Relaxed structures: Sn3Si5

One point defect at a time was put into Sn3Si5: Si vacancy (site 1 of 5); Si-on-Sn antisite (next to 1 Si and 3 Sn); Si-on-Sn antisite (next to 2 Si and 2 Sn). The perfect cell has 32 atoms. Its lattice was held, and the atoms relaxed.

Sn3Si5 (P1), relaxed in PBEsol:
32
Lattice="-6.9132 -6.1304 -0.0224 -5.6792 2.0435 -7.0815 1.2339 -8.1739 -7.0591" pbc="T T T"
Sn -6.257 -8.178 -13.375
Si -10.629 -10.22 -12.862
Si -10.262 -8.175 -11.539
Si -3.349 -6.132 -11.516
Sn -7.737 -8.167 -11.102
Sn -6.835 -10.208 -9.568
Sn -6.835 -6.121 -9.568
Si -4.273 -10.219 -9.227
Si -4.273 -6.132 -9.227
Si -4.273 -2.045 -9.227
Si -3.752 -8.175 -7.954
Si -10.665 -6.132 -7.977
Si -3.752 -4.088 -7.954
Si -8.345 -10.223 -7.553
Si -8.345 -6.136 -7.553
Si -8.345 -2.049 -7.553
Si -1.432 -8.18 -7.53
Sn -7.491 -8.178 -6.316
Sn -0.578 -6.134 -6.294
Sn -7.491 -4.091 -6.316
Si -4.95 -8.176 -5.781
Si -4.95 -4.089 -5.781
Si -4.95 -0.003 -5.781
Si -4.583 -6.132 -4.457
Si -4.583 -2.045 -4.457
Sn -2.058 -6.124 -4.02
Sn -8.971 -4.08 -4.043
Sn -2.058 -2.037 -4.02
Sn -8.068 -6.121 -2.508
Sn -1.155 -4.077 -2.486
Si -5.507 -6.132 -2.168
Si -4.986 -4.088 -0.895

A neutral Si vacancy (site 1 of 5) in Sn3Si5 (P1), 32-atom cell, relaxed in PBEsol:
31
Lattice="-6.9132 -6.1304 -0.0224 -5.6792 2.0435 -7.0815 1.2339 -8.1739 -7.0591" pbc="T T T"
Si -10.611 -10.209 -12.92
Si -10.337 -8.194 -11.522
Si -3.329 -6.1 -11.534
Sn -7.751 -8.237 -11.318
Sn -6.845 -6.149 -9.713
Sn -6.801 -10.2 -9.62
Si -4.245 -10.275 -9.207
Si -4.271 -6.13 -9.241
Si -4.415 -2.045 -9.178
Sn -7.116 -2.033 -8.69
Si -3.754 -8.188 -7.968
Si -10.668 -6.136 -7.987
Si -3.762 -4.078 -7.947
Si -8.337 -10.213 -7.609
Si -1.42 -8.118 -7.56
Si -8.329 -6.182 -7.623
Sn -7.438 -3.998 -6.612
Sn -7.429 -0.094 -6.575
Sn -7.5 -8.203 -6.263
Sn -0.587 -6.076 -6.232
Si -4.934 -8.174 -5.763
Si -4.963 -4.118 -5.77
Si -4.914 0.009 -5.766
Si -4.577 -6.125 -4.41
Si -4.576 -2.07 -4.446
Sn -8.906 -4.027 -4.258
Sn -2.052 -5.838 -3.859
Sn -2.055 -2.318 -3.872
Sn -8.089 -6.121 -2.615
Si -5.526 -6.089 -2.134
Si -4.767 -4.096 -0.867

A neutral Si-on-Sn antisite (next to 1 Si and 3 Sn) in Sn3Si5 (P1), 32-atom cell, relaxed in PBEsol:
32
Lattice="-6.9132 -6.1304 -0.0224 -5.6792 2.0435 -7.0815 1.2339 -8.1739 -7.0591" pbc="T T T"
Sn -6.225 -8.127 -13.38
Si -10.59 -10.232 -12.849
Si -10.253 -8.167 -11.543
Si -3.165 -6.131 -11.485
Sn -7.723 -8.153 -11.102
Sn -6.914 -10.324 -9.684
Sn -6.81 -6.118 -9.549
Si -4.33 -10.23 -9.248
Si -4.234 -6.132 -9.232
Si -4.268 -2.054 -9.226
Si -3.77 -8.183 -7.957
Si -10.67 -6.125 -7.991
Si -3.759 -4.098 -7.933
Si -8.333 -10.256 -7.582
Si -1.429 -8.167 -7.587
Si -8.346 -6.104 -7.533
Si -8.339 -2.04 -7.497
Sn -7.51 -8.195 -6.347
Sn -0.559 -6.157 -6.286
Sn -7.593 -4.085 -6.174
Si -4.971 -8.169 -5.78
Si -5.001 -4.09 -5.759
Si -4.903 0.009 -5.765
Si -4.584 -6.128 -4.45
Si -4.573 -2.053 -4.451
Sn -2.053 -6.129 -4.015
Si -8.97 -4.088 -4.035
Sn -2.042 -2.063 -4.014
Sn -8.132 -6.02 -2.629
Sn -1.157 -4.098 -2.446
Si -5.552 -6.108 -2.181
Si -4.979 -4.073 -0.898

A neutral Si-on-Sn antisite (next to 2 Si and 2 Sn) in Sn3Si5 (P1), 32-atom cell, relaxed in PBEsol:
32
Lattice="-6.9132 -6.1304 -0.0224 -5.6792 2.0435 -7.0815 1.2339 -8.1739 -7.0591" pbc="T T T"
Sn -6.252 -8.204 -13.395
Si -10.619 -10.209 -12.886
Si -10.312 -8.175 -11.53
Si -3.35 -6.119 -11.515
Sn -7.77 -8.179 -11.125
Sn -6.839 -10.209 -9.575
Sn -6.85 -6.144 -9.574
Si -4.268 -10.218 -9.234
Si -4.283 -6.138 -9.221
Si -4.464 -2.044 -9.246
Si -3.731 -8.179 -7.95
Si -10.712 -6.143 -7.986
Si -3.794 -4.073 -7.962
Si -8.234 -2.047 -7.701
Si -8.366 -10.193 -7.564
Si -8.377 -6.175 -7.554
Si -1.411 -8.16 -7.506
Sn -7.496 -4.091 -6.374
Sn -7.501 -8.18 -6.262
Sn -0.594 -6.095 -6.268
Si -4.935 -8.167 -5.774
Si -4.957 -4.101 -5.773
Si -4.942 -0.005 -5.759
Si -4.521 -6.121 -4.435
Si -4.535 -2.064 -4.442
Sn -8.962 -4.074 -4.08
Sn -1.978 -6.014 -3.91
Sn -1.997 -2.16 -3.903
Sn -8.077 -6.115 -2.52
Si -1.174 -4.084 -2.484
Si -5.509 -6.123 -2.173
Si -4.927 -4.084 -0.925
